Crystal record: InGa3S6 (P1)

InGa3S6 was modelled from Ga2S3 (Cc) by replacing 25% of the Ga by In in an ordered pattern.

We optimised the atoms and lattice with plane-wave r2SCAN in VASP. For comparison we relaxed it with the hybrid HSE06 (VASP) and PBEsol (VASP).

Computing times, on virtual CPUs of a shared Intel Xeon server
Method | k-points | One run
r2SCAN (VASP) | 5×5×4 | 3.9 min on 4 CPUs
PBEsol (VASP) | 5×5×4 | 6.7 min on 1 CPU
TASK (VASP) | 5×5×4 | 50 min on 1 CPU
HSE06 (VASP) | 2×2×2 | 9.1 min on 6 CPUs
HSE03 (VASP) | 3×3×2 | 3.5 min on 12 CPUs
One run is the wall time to compute the 10-atom cell from scratch, at fixed geometry with those k-points, plus any analysis of its bands, orbitals and charges, which differs between methods. Semilocal runs correct the energies, forces and stresses of HSE06 (VASP) for a coarse k-mesh, and a single run's time leaves them out.

The formation energy's elemental references include the S8 molecule. Optical values are for the mean permittivity over polarisations, from direct transitions, broadened by 0.1 eV or more, and lack excitons, local fields and phonons. They have a k-mesh of their own (8×8×6), which can leave them a few per cent off. For HSE06 they come from its own bands, often on a coarser mesh. The onset of absorption is not the band gap. In tests on known crystals, it was typically 23% too low in PBEsol and 8% too low in r2SCAN, but 9% too high with the hybrid HSE06. The HSE06 k-mesh is coarse, which can put its gap about 0.1 eV off.

{"space_group": "P1 (No. 1)", "abc_angstrom": [6.575, 6.606, 7.091], "angles": [90.99, 116.37, 119.55], "sites": [["S", "1a", 0.5282, 0.0509, 0.1069], ["S", "1a", 0.1657, 0.5544, 0.6139], ["S", "1a", 0.459, 0.2046, 0.5518], ["S", "1a", 0.786, 0.6478, 0.0993], ["S", "1a", 0.1575, 0.4177, 0.1211], ["S", "1a", 0.8438, 0.9049, 0.6315], ["In", "1a", 0.113, 0.0171, 0.0756], ["Ga", "1a", 0.4449, 0.5355, 0.5036], ["Ga", "1a", 0.7577, 0.182, 0.4901], ["Ga", "1a", 0.4304, 0.6672, 0.9967]]}

Property | r2SCAN | HSE06 | PBEsol
Band gap (eV) | 2.28 | 2.95 | 1.78
Formation energy (eV/atom) | −0.795 | −0.736 | −0.652
Volume per atom (Å³) | 22.88 | 23.08 | 22.16
Onset of strong absorption (10 per μm), in eV | 3.49 | 4.15 | 2.95

In r2SCAN the gap is direct; the valence edge is mainly S p; the conduction edge is mainly S s, S p, In s and Ga s.

At 0 K, the machine-learned potential PET-OMat-S+D3(BJ) finds no imaginary vibration in a supercell of 80 atoms.